Relaxed structures: ZrAgInSn

In ZrAgInSn, every Zr atom was replaced by Ti, Hf or Ta. Each began in the structure of ZrAgInSn, and the atoms and the lattice relaxed within its symmetry.

ZrAgInSn (Pmmm), relaxed in vdW-DF-cx (VASP):
{"group": "Pmmm", "cell": {"a": 4.142, "b": 4.364, "c": 4.538}, "sites": [["Ag", "1g", 0, 0.5, 0.5], ["In", "1d", 0.5, 0, 0.5], ["Sn", "1f", 0.5, 0.5, 0], ["Zr", "1a", 0, 0, 0]]}

ZrAgInSn (Pmmm), relaxed in r2SCAN+SOC (our DFT code):
{"group": "Pmmm", "cell": {"a": 4.175, "b": 4.393, "c": 4.569}, "sites": [["Ag", "1g", 0, 0.5, 0.5], ["In", "1d", 0.5, 0, 0.5], ["Sn", "1f", 0.5, 0.5, 0], ["Zr", "1a", 0, 0, 0]]}

ZrAgInSn (Pmmm), relaxed in OFR2 (VASP):
{"group": "Pmmm", "cell": {"a": 4.143, "b": 4.36, "c": 4.542}, "sites": [["Ag", "1g", 0, 0.5, 0.5], ["In", "1d", 0.5, 0, 0.5], ["Sn", "1f", 0.5, 0.5, 0], ["Zr", "1a", 0, 0, 0]]}

TiAgInSn (Pmmm), relaxed in PBEsol (our DFT code):
{"group": "Pmmm", "cell": {"a": 3.997, "b": 4.266, "c": 4.469}, "sites": [["Ag", "1g", 0, 0.5, 0.5], ["In", "1d", 0.5, 0, 0.5], ["Sn", "1f", 0.5, 0.5, 0], ["Ti", "1a", 0, 0, 0]]}

TiAgInSn (Pmmm), relaxed in vdW-DF-cx (VASP):
{"group": "Pmmm", "cell": {"a": 4.004, "b": 4.276, "c": 4.482}, "sites": [["Ag", "1g", 0, 0.5, 0.5], ["In", "1d", 0.5, 0, 0.5], ["Sn", "1f", 0.5, 0.5, 0], ["Ti", "1a", 0, 0, 0]]}

TiAgInSn (Pmmm), relaxed in r2SCAN+SOC (our DFT code):
{"group": "Pmmm", "cell": {"a": 4.038, "b": 4.297, "c": 4.504}, "sites": [["Ag", "1g", 0, 0.5, 0.5], ["In", "1d", 0.5, 0, 0.5], ["Sn", "1f", 0.5, 0.5, 0], ["Ti", "1a", 0, 0, 0]]}

TiAgInSn (Pmmm), relaxed in OFR2 (VASP):
{"group": "Pmmm", "cell": {"a": 4.009, "b": 4.271, "c": 4.48}, "sites": [["Ag", "1g", 0, 0.5, 0.5], ["In", "1d", 0.5, 0, 0.5], ["Sn", "1f", 0.5, 0.5, 0], ["Ti", "1a", 0, 0, 0]]}

HfAgInSn (Pmmm), relaxed in PBEsol (our DFT code):
{"group": "Pmmm", "cell": {"a": 4.122, "b": 4.34, "c": 4.516}, "sites": [["Ag", "1g", 0, 0.5, 0.5], ["Hf", "1a", 0, 0, 0], ["In", "1d", 0.5, 0, 0.5], ["Sn", "1f", 0.5, 0.5, 0]]}

HfAgInSn (Pmmm), relaxed in vdW-DF-cx (VASP):
{"group": "Pmmm", "cell": {"a": 4.128, "b": 4.347, "c": 4.525}, "sites": [["Ag", "1g", 0, 0.5, 0.5], ["Hf", "1a", 0, 0, 0], ["In", "1d", 0.5, 0, 0.5], ["Sn", "1f", 0.5, 0.5, 0]]}

HfAgInSn (Pmmm), relaxed in r2SCAN+SOC (our DFT code):
{"group": "Pmmm", "cell": {"a": 4.151, "b": 4.375, "c": 4.556}, "sites": [["Ag", "1g", 0, 0.5, 0.5], ["Hf", "1a", 0, 0, 0], ["In", "1d", 0.5, 0, 0.5], ["Sn", "1f", 0.5, 0.5, 0]]}

HfAgInSn (Pmmm), relaxed in OFR2 (VASP):
{"group": "Pmmm", "cell": {"a": 4.121, "b": 4.338, "c": 4.526}, "sites": [["Ag", "1g", 0, 0.5, 0.5], ["Hf", "1a", 0, 0, 0], ["In", "1d", 0.5, 0, 0.5], ["Sn", "1f", 0.5, 0.5, 0]]}

TaAgInSn (Pmmm), unstable to distortion according to a learned potential, relaxed in PBEsol (our DFT code):
{"group": "Pmmm", "cell": {"a": 3.789, "b": 4.432, "c": 4.586}, "sites": [["Ag", "1g", 0, 0.5, 0.5], ["In", "1d", 0.5, 0, 0.5], ["Sn", "1f", 0.5, 0.5, 0], ["Ta", "1a", 0, 0, 0]]}

TaAgInSn (Pmmm), unstable to distortion according to a learned potential, relaxed in vdW-DF-cx (VASP):
{"group": "Pmmm", "cell": {"a": 3.788, "b": 4.452, "c": 4.599}, "sites": [["Ag", "1g", 0, 0.5, 0.5], ["In", "1d", 0.5, 0, 0.5], ["Sn", "1f", 0.5, 0.5, 0], ["Ta", "1a", 0, 0, 0]]}

TaAgInSn (Pmmm), unstable to distortion according to a learned potential, relaxed in r2SCAN+SOC (our DFT code):
{"group": "Pmmm", "cell": {"a": 3.837, "b": 4.449, "c": 4.61}, "sites": [["Ag", "1g", 0, 0.5, 0.5], ["In", "1d", 0.5, 0, 0.5], ["Sn", "1f", 0.5, 0.5, 0], ["Ta", "1a", 0, 0, 0]]}

TaAgInSn (Pmmm), unstable to distortion according to a learned potential, relaxed in OFR2 (VASP):
{"group": "Pmmm", "cell": {"a": 3.814, "b": 4.421, "c": 4.583}, "sites": [["Ag", "1g", 0, 0.5, 0.5], ["In", "1d", 0.5, 0, 0.5], ["Sn", "1f", 0.5, 0.5, 0], ["Ta", "1a", 0, 0, 0]]}

TiAgInSn (Pmmm), held on the lattice of ZrAgInSn, relaxed in r2SCAN (our DFT code):
{"group": "Pmmm", "cell": {"a": 4.176, "b": 4.393, "c": 4.573}, "sites": [["Ag", "1g", 0, 0.5, 0.5], ["In", "1d", 0.5, 0, 0.5], ["Sn", "1f", 0.5, 0.5, 0], ["Ti", "1a", 0, 0, 0]]}

TiAgInSn (Pmmm), held on the lattice of ZrAgInSn, relaxed in PBEsol (our DFT code):
{"group": "Pmmm", "cell": {"a": 4.133, "b": 4.354, "c": 4.527}, "sites": [["Ag", "1g", 0, 0.5, 0.5], ["In", "1d", 0.5, 0, 0.5], ["Sn", "1f", 0.5, 0.5, 0], ["Ti", "1a", 0, 0, 0]]}

TiAgInSn (Pmmm), held on the lattice of ZrAgInSn, relaxed in vdW-DF-cx (VASP):
{"group": "Pmmm", "cell": {"a": 4.142, "b": 4.364, "c": 4.538}, "sites": [["Ag", "1g", 0, 0.5, 0.5], ["In", "1d", 0.5, 0, 0.5], ["Sn", "1f", 0.5, 0.5, 0], ["Ti", "1a", 0, 0, 0]]}

TiAgInSn (Pmmm), held on the lattice of ZrAgInSn, relaxed in r2SCAN+SOC (our DFT code):
{"group": "Pmmm", "cell": {"a": 4.175, "b": 4.393, "c": 4.569}, "sites": [["Ag", "1g", 0, 0.5, 0.5], ["In", "1d", 0.5, 0, 0.5], ["Sn", "1f", 0.5, 0.5, 0], ["Ti", "1a", 0, 0, 0]]}

TiAgInSn (Pmmm), held on the lattice of ZrAgInSn, relaxed in OFR2 (VASP):
{"group": "Pmmm", "cell": {"a": 4.143, "b": 4.36, "c": 4.542}, "sites": [["Ag", "1g", 0, 0.5, 0.5], ["In", "1d", 0.5, 0, 0.5], ["Sn", "1f", 0.5, 0.5, 0], ["Ti", "1a", 0, 0, 0]]}
